Tetragonal W2SO9 from first principles

W2SO9 was modelled from W2MoO9 (P4/mmm; itself made from WO3 by substitution) by replacing Mo by S.

We optimised the atoms and lattice with plane-wave PBE in VASP, keeping the symmetry. For comparison we relaxed it with the machine-learned potential PET-MAD-S 1.6.

Computing times, on virtual CPUs of a shared server
Method | k-points | One run
PBE (VASP) | 9×9×3 | 3.2 min on 1 CPU
PET-MAD-S 1.6 | n/a | under 1 s on 1 CPU
One run is the wall time to compute the 12-atom cell from scratch, at fixed geometry with those k-points, plus any analysis of its bands, orbitals and charges, which differs between methods.

A machine-learned potential finds that this structure, once disturbed, distorts and gains at least 417 meV per atom. The density of states is a broadened average over interpolated bands, and can be 20% or more from the value at the Fermi level itself. The orbitals' densities at the program's own Fermi level add up to more than the PBE density of states. Two such values in three are over 10% too low, and some by half. The formation energy's elemental references include the S8 molecule. A review of the runs doubts the density of states, as the average over energy may be far from the value at the Fermi level itself, and can even change the other way.

The crystal is tetragonal (P4/mmm). Its primitive cell in fractional coordinates:
a, b, c = 3.786, 3.786, 10.941 Å; α, β, γ = 90°, 90°, 90°
O 0 0 0
O 0 0.5 0.8248
O 0.5 0 0.8248
O 0 0 0.3509
O 0 0.5 0.1752
O 0.5 0 0.1752
O 0 0 0.6491
O 0 0.5 0.5
O 0.5 0 0.5
S 0 0 0.5
W 0 0 0.8254
W 0 0 0.1746

Method | Formation energy (eV/atom) | Volume per atom (Å³) | Density of states within 0.4 eV of E_F (states/eV per atom)
PBE | −1.314 | 13.07 | 0.30
PET-MAD-S 1.6 | n/a | 12.39 | n/a

It has no band gap in PBE, and the states at the Fermi level are mainly O p.

At 0 K, PET-MAD-S 1.6 finds it unstable, with imaginary vibration at the zone centre (down to 707i cm⁻¹).